Relaxed structures: Ta2Ti2GeSi

Shear strain was applied to Ta2Ti2GeSi between [110] and [001]. The strain is the decrease of the right angle between them, in hundredths of a radian. Only the atoms relaxed in the strained cells.

Ta2Ti2GeSi (P4mm), relaxed in LDA (VASP):
{"group": "P4mm", "cell": {"a": 3.563, "c": 7.219}, "sites": [["Ge", "1a", 0, 0, 0.3796], ["Si", "1b", 0.5, 0.5, 0.9057], ["Ta", "1a", 0, 0, 0.0083], ["Ta", "1b", 0.5, 0.5, 0.2669], ["Ti", "2c", 0, 0.5, 0.6474]]}

Ta2Ti2GeSi (P4mm), relaxed in OFR2 (VASP):
{"group": "P4mm", "cell": {"a": 3.602, "c": 7.239}, "sites": [["Ge", "1a", 0, 0, 0.3787], ["Si", "1b", 0.5, 0.5, 0.9064], ["Ta", "1a", 0, 0, 0.0075], ["Ta", "1b", 0.5, 0.5, 0.2675], ["Ti", "2c", 0, 0.5, 0.6476]]}

Ta2Ti2GeSi (P4mm), relaxed in r2SCAN+SOC (our DFT code):
{"group": "P4mm", "cell": {"a": 3.614, "c": 7.264}, "sites": [["Ge", "1a", 0, 0, 0.3786], ["Si", "1b", 0.5, 0.5, 0.9065], ["Ta", "1a", 0, 0, 0.0077], ["Ta", "1b", 0.5, 0.5, 0.2674], ["Ti", "2c", 0, 0.5, 0.6476]]}

Ta2Ti2GeSi (P4mm), +0.75% shear strain between [110] and [001], relaxed in r2SCAN (our DFT code):
{"group": "Cm", "cell": {"a": 5.11, "b": 5.11, "c": 7.269, "beta": 90.43}, "sites": [["Ge", "2a", 0.4985, 0.5, 0.3788], ["Si", "2a", 0.0014, 0.5, 0.9063], ["Ta", "2a", 0.0025, 0, 0.0076], ["Ta", "2a", 0.4978, 0, 0.2674], ["Ti", "4b", 0.2499, 0.25, 0.6476]]}

Ta2Ti2GeSi (P4mm), +0.75% shear strain between [110] and [001], relaxed in PBEsol (our DFT code):
{"group": "Cm", "cell": {"a": 5.076, "b": 5.076, "c": 7.239, "beta": 90.43}, "sites": [["Ge", "2a", 0.4987, 0.5, 0.3792], ["Si", "2a", 0.0012, 0.5, 0.9059], ["Ta", "2a", 0.0021, 0, 0.008], ["Ta", "2a", 0.4981, 0, 0.2677], ["Ti", "4b", 0.2499, 0.2501, 0.6473]]}

Ta2Ti2GeSi (P4mm), +0.75% shear strain between [110] and [001], relaxed in HSE06 (our DFT code):
{"group": "Cm", "cell": {"a": 5.101, "b": 5.101, "c": 7.269, "beta": 90.43}, "sites": [["Ge", "2a", 0.4977, 0.5, 0.38], ["Si", "2a", 0.0021, 0.5, 0.905], ["Ta", "2a", 0.0037, 0, 0.0092], ["Ta", "2a", 0.4966, 0, 0.2664], ["Ti", "4b", 0.2499, 0.2498, 0.6473]]}

Ta2Ti2GeSi (P4mm), +0.75% shear strain between [110] and [001], relaxed in HISS+SOC (our DFT code):
{"group": "Cm", "cell": {"a": 5.093, "b": 5.093, "c": 7.235, "beta": 90.43}, "sites": [["Ge", "2a", 0.4985, 0.5, 0.3804], ["Si", "2a", 0.0014, 0.5, 0.9045], ["Ta", "2a", 0.0025, 0, 0.0096], ["Ta", "2a", 0.4977, 0, 0.2665], ["Ti", "4b", 0.25, 0.25, 0.6471]]}

Ta2Ti2GeSi (P4mm), +0.75% shear strain between [110] and [001], relaxed in LDA (SIESTA):
{"group": "Cm", "cell": {"a": 5.037, "b": 5.037, "c": 7.199, "beta": 90.43}, "sites": [["Ge", "2a", 0.4988, 0.5, 0.3786], ["Si", "2a", 0.0012, 0.5, 0.9069], ["Ta", "2a", 0.0021, 0, 0.0073], ["Ta", "2a", 0.4981, 0, 0.2676], ["Ti", "4b", 0.2499, 0.2501, 0.6475]]}

Ta2Ti2GeSi (P4mm), +1.5% shear strain between [110] and [001], relaxed in r2SCAN (our DFT code):
{"group": "Cm", "cell": {"a": 5.11, "b": 5.11, "c": 7.269, "beta": 90.86}, "sites": [["Ge", "2a", 0.497, 0.5, 0.3788], ["Si", "2a", 0.0028, 0.5, 0.9063], ["Ta", "2a", 0.005, 0, 0.0076], ["Ta", "2a", 0.4955, 0, 0.2674], ["Ti", "4b", 0.2499, 0.25, 0.6476]]}

Ta2Ti2GeSi (P4mm), +1.5% shear strain between [110] and [001], relaxed in PBEsol (our DFT code):
{"group": "Cm", "cell": {"a": 5.076, "b": 5.076, "c": 7.239, "beta": 90.86}, "sites": [["Ge", "2a", 0.4975, 0.5, 0.3792], ["Si", "2a", 0.0024, 0.5, 0.9059], ["Ta", "2a", 0.0042, 0, 0.008], ["Ta", "2a", 0.4962, 0, 0.2677], ["Ti", "4b", 0.2499, 0.2501, 0.6473]]}

Ta2Ti2GeSi (P4mm), +1.5% shear strain between [110] and [001], relaxed in HSE06 (our DFT code):
{"group": "Cm", "cell": {"a": 5.102, "b": 5.101, "c": 7.269, "beta": 90.86}, "sites": [["Ge", "2a", 0.4962, 0.5, 0.38], ["Si", "2a", 0.0035, 0.5, 0.905], ["Ta", "2a", 0.0062, 0, 0.0093], ["Ta", "2a", 0.4943, 0, 0.2664], ["Ti", "4b", 0.2499, 0.2498, 0.6473]]}

Ta2Ti2GeSi (P4mm), +1.5% shear strain between [110] and [001], relaxed in HISS+SOC (our DFT code):
{"group": "Cm", "cell": {"a": 5.093, "b": 5.093, "c": 7.235, "beta": 90.86}, "sites": [["Ge", "2a", 0.4972, 0.5, 0.3804], ["Si", "2a", 0.0026, 0.5, 0.9045], ["Ta", "2a", 0.0048, 0, 0.0096], ["Ta", "2a", 0.4957, 0, 0.2665], ["Ti", "4b", 0.2499, 0.25, 0.6471]]}

Ta2Ti2GeSi (P4mm), +1.5% shear strain between [110] and [001], relaxed in LDA (SIESTA):
{"group": "Cm", "cell": {"a": 5.037, "b": 5.037, "c": 7.199, "beta": 90.86}, "sites": [["Ge", "2a", 0.4976, 0.5, 0.3786], ["Si", "2a", 0.0023, 0.5, 0.9069], ["Ta", "2a", 0.004, 0, 0.0073], ["Ta", "2a", 0.4963, 0, 0.2676], ["Ti", "4b", 0.2499, 0.2502, 0.6475]]}

Ta2Ti2GeSi (P4mm), +2.25% shear strain between [110] and [001], relaxed in r2SCAN (our DFT code):
{"group": "Cm", "cell": {"a": 5.11, "b": 5.11, "c": 7.269, "beta": 91.29}, "sites": [["Ge", "2a", 0.4955, 0.5, 0.3788], ["Si", "2a", 0.0042, 0.5, 0.9062], ["Ta", "2a", 0.0075, 0, 0.0077], ["Ta", "2a", 0.4933, 0, 0.2673], ["Ti", "4b", 0.2498, 0.25, 0.6476]]}

Ta2Ti2GeSi (P4mm), +2.25% shear strain between [110] and [001], relaxed in PBEsol (our DFT code):
{"group": "Cm", "cell": {"a": 5.076, "b": 5.076, "c": 7.239, "beta": 91.29}, "sites": [["Ge", "2a", 0.4963, 0.5, 0.3792], ["Si", "2a", 0.0036, 0.5, 0.9059], ["Ta", "2a", 0.0062, 0, 0.008], ["Ta", "2a", 0.4943, 0, 0.2677], ["Ti", "4b", 0.2498, 0.2503, 0.6473]]}

Ta2Ti2GeSi (P4mm), +2.25% shear strain between [110] and [001], relaxed in LDA (VASP):
{"group": "Cm", "cell": {"a": 5.039, "b": 5.039, "c": 7.22, "beta": 91.29}, "sites": [["Ge", "2a", 0.4963, 0.5, 0.3796], ["Si", "2a", 0.0036, 0.5, 0.9057], ["Ta", "2a", 0.0062, 0, 0.0083], ["Ta", "2a", 0.4944, 0, 0.2669], ["Ti", "4b", 0.2498, 0.2503, 0.6474]]}

Ta2Ti2GeSi (P4mm), +2.25% shear strain between [110] and [001], relaxed in OFR2 (VASP):
{"group": "Cm", "cell": {"a": 5.095, "b": 5.095, "c": 7.24, "beta": 91.29}, "sites": [["Ge", "2a", 0.4962, 0.5, 0.3787], ["Si", "2a", 0.0038, 0.5, 0.9064], ["Ta", "2a", 0.007, 0, 0.0076], ["Ta", "2a", 0.4936, 0, 0.2675], ["Ti", "4b", 0.2497, 0.2501, 0.6476]]}

Ta2Ti2GeSi (P4mm), +2.25% shear strain between [110] and [001], relaxed in r2SCAN+SOC (our DFT code):
{"group": "Cm", "cell": {"a": 5.111, "b": 5.111, "c": 7.265, "beta": 91.29}, "sites": [["Ge", "2a", 0.496, 0.5, 0.3787], ["Si", "2a", 0.0038, 0.5, 0.9064], ["Ta", "2a", 0.0068, 0, 0.0078], ["Ta", "2a", 0.4938, 0, 0.2673], ["Ti", "4b", 0.2498, 0.2501, 0.6476]]}

Ta2Ti2GeSi (P4mm), +2.25% shear strain between [110] and [001], relaxed in HSE06 (our DFT code):
{"group": "Cm", "cell": {"a": 5.102, "b": 5.101, "c": 7.269, "beta": 91.29}, "sites": [["Ge", "2a", 0.4951, 0.5, 0.38], ["Si", "2a", 0.0046, 0.5, 0.905], ["Ta", "2a", 0.0081, 0, 0.0093], ["Ta", "2a", 0.4925, 0, 0.2664], ["Ti", "4b", 0.2498, 0.2499, 0.6473]]}

Ta2Ti2GeSi (P4mm), +2.25% shear strain between [110] and [001], relaxed in HISS+SOC (our DFT code):
{"group": "Cm", "cell": {"a": 5.093, "b": 5.093, "c": 7.235, "beta": 91.29}, "sites": [["Ge", "2a", 0.496, 0.5, 0.3804], ["Si", "2a", 0.0036, 0.5, 0.9046], ["Ta", "2a", 0.0067, 0, 0.0096], ["Ta", "2a", 0.4939, 0, 0.2665], ["Ti", "4b", 0.2498, 0.2501, 0.6471]]}
